Relaxed structures: Zr2PdNi3Al2

In Zr2PdNi3Al2, one Al atom in 8 (next to 3 Ni and 3 Pd) was replaced by Ga, Ge or Sn. All runs used one cell of 32 atoms, in which the atoms and the lattice relaxed.

Ga substituting for Al (next to 3 Ni and 3 Pd) in Zr2PdNi3Al2 (P3m1), 1 in 8, relaxed in r2SCAN:
{"group": "P3m1", "cell": {"a": 8.244, "c": 8.231}, "sites": [["Al", "1c", "2/3", "1/3", 0.7576], ["Al", "3d", 0.1667, 0.3334, 0.7578], ["Al", "3d", 0.1668, 0.3336, 0.277], ["Ga", "1c", "2/3", "1/3", 0.2848], ["Ni", "1a", 0, 0, 0.3508], ["Ni", "1a", 0, 0, 0.6779], ["Ni", "1b", "1/3", "2/3", 0.8393], ["Ni", "3d", 0, 0.5, 0.6778], ["Ni", "3d", 0.0003, 0.5002, 0.3508], ["Ni", "3d", 0.3335, 0.1668, 0.839], ["Pd", "1b", "1/3", "2/3", 0.1736], ["Pd", "3d", 0.3324, 0.1662, 0.1733], ["Zr", "1a", 0, 0, 0], ["Zr", "1b", "1/3", "2/3", 0.5183], ["Zr", "3d", 0.3331, 0.1665, 0.5188], ["Zr", "3d", 0.5003, 0.0005, 0.999]]}

Ga substituting for Al (next to 3 Ni and 3 Pd) in Zr2PdNi3Al2 (P3m1), 1 in 8, relaxed in PBEsol:
{"group": "P3m1", "cell": {"a": 8.227, "c": 8.129}, "sites": [["Al", "1c", "2/3", "1/3", 0.7578], ["Al", "3d", 0.1667, 0.3333, 0.758], ["Al", "3d", 0.1667, 0.3335, 0.2768], ["Ga", "1c", "2/3", "1/3", 0.2842], ["Ni", "1a", 0, 0, 0.3506], ["Ni", "1a", 0, 0, 0.6765], ["Ni", "1b", "1/3", "2/3", 0.84], ["Ni", "3d", 0, 0.5, 0.6768], ["Ni", "3d", 0.0003, 0.5001, 0.3508], ["Ni", "3d", 0.3335, 0.1667, 0.8397], ["Pd", "1b", "1/3", "2/3", 0.1735], ["Pd", "3d", 0.3326, 0.1663, 0.1731], ["Zr", "1a", 0, 0, 0.0004], ["Zr", "1b", "1/3", "2/3", 0.5185], ["Zr", "3d", 0.3334, 0.1667, 0.5188], ["Zr", "3d", 0.5003, 0.0006, 0.9997]]}

Ge substituting for Al (next to 3 Ni and 3 Pd) in Zr2PdNi3Al2 (P3m1), 1 in 8, relaxed in r2SCAN:
{"group": "P3m1", "cell": {"a": 8.239, "c": 8.236}, "sites": [["Al", "1a", 0, 0, 0.7578], ["Al", "3d", 0.5, 0, 0.7572], ["Al", "3d", 0.5003, 0.0005, 0.277], ["Ge", "1a", 0, 0, 0.2925], ["Ni", "1b", "1/3", "2/3", 0.349], ["Ni", "1b", "1/3", "2/3", 0.6777], ["Ni", "1c", "2/3", "1/3", 0.8394], ["Ni", "3d", 0.1665, 0.3331, 0.8386], ["Ni", "3d", 0.3313, 0.1656, 0.3509], ["Ni", "3d", 0.3337, 0.1669, 0.6781], ["Pd", "1c", "2/3", "1/3", 0.1744], ["Pd", "3d", 0.1666, 0.3332, 0.1724], ["Zr", "1b", "1/3", "2/3", 0.0007], ["Zr", "1c", "2/3", "1/3", 0.5176], ["Zr", "3d", 0.167, 0.334, 0.5188], ["Zr", "3d", 0.3334, 0.1667, 0.9981]]}

Ge substituting for Al (next to 3 Ni and 3 Pd) in Zr2PdNi3Al2 (P3m1), 1 in 8, relaxed in PBEsol:
{"group": "P3m1", "cell": {"a": 8.22, "c": 8.139}, "sites": [["Al", "1c", "2/3", "1/3", 0.7578], ["Al", "3d", 0.1666, 0.3333, 0.7575], ["Al", "3d", 0.1668, 0.3337, 0.2766], ["Ge", "1c", "2/3", "1/3", 0.2916], ["Ni", "1a", 0, 0, 0.349], ["Ni", "1a", 0, 0, 0.6764], ["Ni", "1b", "1/3", "2/3", 0.8402], ["Ni", "3d", 0.0004, 0.5002, 0.6771], ["Ni", "3d", 0.3335, 0.1667, 0.8394], ["Ni", "3d", 0.501, 0.0019, 0.351], ["Pd", "1b", "1/3", "2/3", 0.1741], ["Pd", "3d", 0.3338, 0.1669, 0.1723], ["Zr", "1a", 0, 0, 0.001], ["Zr", "1b", "1/3", "2/3", 0.5178], ["Zr", "3d", 0.3328, 0.1664, 0.5189], ["Zr", "3d", 0.5, 0.0001, 0.9987]]}

Sn substituting for Al (next to 3 Ni and 3 Pd) in Zr2PdNi3Al2 (P3m1), 1 in 8, relaxed in r2SCAN:
{"group": "P3m1", "cell": {"a": 8.301, "c": 8.229}, "sites": [["Al", "1b", "1/3", "2/3", 0.7559], ["Al", "3d", 0.3322, 0.1661, 0.2773], ["Al", "3d", 0.3324, 0.1662, 0.7581], ["Ni", "1a", 0, 0, 0.8401], ["Ni", "1c", "2/3", "1/3", 0.3491], ["Ni", "1c", "2/3", "1/3", 0.6783], ["Ni", "3d", 0.0006, 0.5003, 0.8381], ["Ni", "3d", 0.1623, 0.3245, 0.3541], ["Ni", "3d", 0.1668, 0.3336, 0.6784], ["Pd", "1a", 0, 0, 0.1736], ["Pd", "3d", 0.5046, 0.0091, 0.1701], ["Sn", "1b", "1/3", "2/3", 0.2856], ["Zr", "1a", 0, 0, 0.5193], ["Zr", "1c", "2/3", "1/3", 0.9974], ["Zr", "3d", 0.1661, 0.3321, 0.9978], ["Zr", "3d", 0.5033, 0.0065, 0.5205]]}

Sn substituting for Al (next to 3 Ni and 3 Pd) in Zr2PdNi3Al2 (P3m1), 1 in 8, relaxed in PBEsol:
{"group": "P3m1", "cell": {"a": 8.281, "c": 8.132}, "sites": [["Al", "1a", 0, 0, 0.7559], ["Al", "3d", 0.5004, 0.0009, 0.7585], ["Al", "3d", 0.5005, 0.0009, 0.2769], ["Ni", "1b", "1/3", "2/3", 0.3488], ["Ni", "1b", "1/3", "2/3", 0.6768], ["Ni", "1c", "2/3", "1/3", 0.841], ["Ni", "3d", 0.1663, 0.3327, 0.8387], ["Ni", "3d", 0.333, 0.1665, 0.6775], ["Ni", "3d", 0.3422, 0.1711, 0.3542], ["Pd", "1c", "2/3", "1/3", 0.1736], ["Pd", "3d", 0.1712, 0.3423, 0.1698], ["Sn", "1a", 0, 0, 0.2855], ["Zr", "1b", "1/3", "2/3", 0.9976], ["Zr", "1c", "2/3", "1/3", 0.5196], ["Zr", "3d", 0.1698, 0.3396, 0.5204], ["Zr", "3d", 0.3343, 0.1672, 0.9986]]}
